Relaxed structures: InAl3N2P2

In InAl3N2P2, one Al atom in 12 (site 2 of 3) was replaced by Si or Ga. All runs used one cell of 32 atoms, in which the atoms and the lattice relaxed.

InAl3N2P2 (P3m1), relaxed in TM (VASP):
{"group": "P3m1", "cell": {"a": 3.484, "c": 12.069}, "sites": [["Al", "1a", 0, 0, 0.5249], ["Al", "1c", "2/3", "1/3", 0.2452], ["Al", "1c", "2/3", "1/3", 0.7176], ["In", "1a", 0, 0, 0.0263], ["N", "1a", 0, 0, 0.2078], ["N", "1a", 0, 0, 0.6819], ["P", "1c", "2/3", "1/3", 0.4411], ["P", "1c", "2/3", "1/3", 0.9134]]}

Si substituting for Al (site 2 of 3) in InAl3N2P2 (P3m1), 1 in 12, relaxed in r2SCAN (our DFT code):
{"group": "P3m1", "cell": {"a": 7.034, "c": 12.039}, "sites": [["Al", "1a", 0, 0, 0.2783], ["Al", "1c", "2/3", "1/3", 0.4765], ["Al", "3d", 0.1663, 0.3327, 0.4769], ["Al", "3d", 0.5006, 0.0011, 0.2815], ["Al", "3d", 0.5047, 0.0093, 0.7552], ["In", "1c", "2/3", "1/3", 0.9792], ["In", "3d", 0.168, 0.336, 0.9723], ["N", "1c", "2/3", "1/3", 0.3198], ["N", "1c", "2/3", "1/3", 0.7955], ["N", "3d", 0.1488, 0.2977, 0.79], ["N", "3d", 0.1661, 0.3321, 0.32], ["P", "1a", 0, 0, 0.0822], ["P", "1a", 0, 0, 0.5617], ["P", "3d", 0.0001, 0.5001, 0.559], ["P", "3d", 0.003, 0.5015, 0.0857], ["Si", "1a", 0, 0, 0.7521]]}

Si substituting for Al (site 2 of 3) in InAl3N2P2 (P3m1), 1 in 12, relaxed in PBEsol (VASP):
{"group": "P3m1", "cell": {"a": 7.0, "c": 12.049}, "sites": [["Al", "1a", 0, 0, 0.2788], ["Al", "1c", "2/3", "1/3", 0.4761], ["Al", "3d", 0.1663, 0.3325, 0.4763], ["Al", "3d", 0.5005, 0.0011, 0.2825], ["Al", "3d", 0.5034, 0.0069, 0.7561], ["In", "1c", "2/3", "1/3", 0.9777], ["In", "3d", 0.1683, 0.3366, 0.9716], ["N", "1c", "2/3", "1/3", 0.3189], ["N", "1c", "2/3", "1/3", 0.7951], ["N", "3d", 0.15, 0.3001, 0.7897], ["N", "3d", 0.1659, 0.3319, 0.319], ["P", "1a", 0, 0, 0.0821], ["P", "1a", 0, 0, 0.563], ["P", "3d", 0.0003, 0.5002, 0.5598], ["P", "3d", 0.0026, 0.5013, 0.0861], ["Si", "1a", 0, 0, 0.7522]]}

Si substituting for Al (site 2 of 3) in InAl3N2P2 (P3m1), 1 in 12, relaxed in TM (VASP):
{"group": "P3m1", "cell": {"a": 6.894, "c": 12.186}, "sites": [["Al", "1a", 0, 0, 0.2741], ["Al", "1c", "2/3", "1/3", 0.4787], ["Al", "3d", 0.166, 0.332, 0.4756], ["Al", "3d", 0.5013, 0.0027, 0.2865], ["Al", "3d", 0.5017, 0.0035, 0.7557], ["In", "1c", "2/3", "1/3", 0.9785], ["In", "3d", 0.1772, 0.3544, 0.9666], ["N", "1c", "2/3", "1/3", 0.3237], ["N", "1c", "2/3", "1/3", 0.7958], ["N", "3d", 0.149, 0.2981, 0.7841], ["N", "3d", 0.165, 0.33, 0.3201], ["P", "1a", 0, 0, 0.0735], ["P", "1a", 0, 0, 0.5623], ["P", "3d", 0.0011, 0.5006, 0.0947], ["P", "3d", 0.0017, 0.5009, 0.5614], ["Si", "1a", 0, 0, 0.7465]]}

Ga substituting for Al (site 2 of 3) in InAl3N2P2 (P3m1), 1 in 12, relaxed in r2SCAN (our DFT code):
{"group": "P3m1", "cell": {"a": 7.049, "c": 12.047}, "sites": [["Al", "1a", 0, 0, 0.2811], ["Al", "1c", "2/3", "1/3", 0.4759], ["Al", "3d", 0.0037, 0.5019, 0.7553], ["Al", "3d", 0.1678, 0.3355, 0.4757], ["Al", "3d", 0.5001, 0.0002, 0.2806], ["Ga", "1a", 0, 0, 0.7504], ["In", "1c", "2/3", "1/3", 0.9752], ["In", "3d", 0.167, 0.334, 0.9755], ["N", "1c", "2/3", "1/3", 0.3189], ["N", "1c", "2/3", "1/3", 0.7944], ["N", "3d", 0.167, 0.3341, 0.3186], ["N", "3d", 0.1731, 0.3462, 0.7953], ["P", "1a", 0, 0, 0.084], ["P", "1a", 0, 0, 0.5549], ["P", "3d", 0.5002, 0.0004, 0.0848], ["P", "3d", 0.5003, 0.0006, 0.5584]]}

Ga substituting for Al (site 2 of 3) in InAl3N2P2 (P3m1), 1 in 12, relaxed in PBEsol (VASP):
{"group": "P3m1", "cell": {"a": 7.021, "c": 12.054}, "sites": [["Al", "1a", 0, 0, 0.2823], ["Al", "1c", "2/3", "1/3", 0.4753], ["Al", "3d", 0.0028, 0.5014, 0.7561], ["Al", "3d", 0.1679, 0.3359, 0.4753], ["Al", "3d", 0.5001, 0.0001, 0.2814], ["Ga", "1a", 0, 0, 0.7507], ["In", "1c", "2/3", "1/3", 0.9744], ["In", "3d", 0.1668, 0.3336, 0.9747], ["N", "1c", "2/3", "1/3", 0.3178], ["N", "1c", "2/3", "1/3", 0.7939], ["N", "3d", 0.1671, 0.3343, 0.3177], ["N", "3d", 0.1723, 0.3446, 0.7949], ["P", "1a", 0, 0, 0.0846], ["P", "1a", 0, 0, 0.5552], ["P", "3d", 0.5002, 0.0003, 0.0849], ["P", "3d", 0.5004, 0.0008, 0.5592]]}

Ga substituting for Al (site 2 of 3) in InAl3N2P2 (P3m1), 1 in 12, relaxed in TM (VASP):
{"group": "P3m1", "cell": {"a": 6.991, "c": 12.057}, "sites": [["Al", "1a", 0, 0, 0.2826], ["Al", "1c", "2/3", "1/3", 0.4751], ["Al", "3d", 0.0028, 0.5014, 0.7552], ["Al", "3d", 0.1676, 0.3351, 0.4751], ["Al", "3d", 0.5001, 0.0002, 0.2821], ["Ga", "1a", 0, 0, 0.7524], ["In", "1c", "2/3", "1/3", 0.9736], ["In", "3d", 0.1671, 0.3343, 0.9741], ["N", "1c", "2/3", "1/3", 0.3181], ["N", "1c", "2/3", "1/3", 0.7922], ["N", "3d", 0.167, 0.334, 0.3179], ["N", "3d", 0.1732, 0.3464, 0.7937], ["P", "1a", 0, 0, 0.0858], ["P", "1a", 0, 0, 0.5562], ["P", "3d", 0.5003, 0.0006, 0.559], ["P", "3d", 0.5003, 0.0007, 0.0866]]}
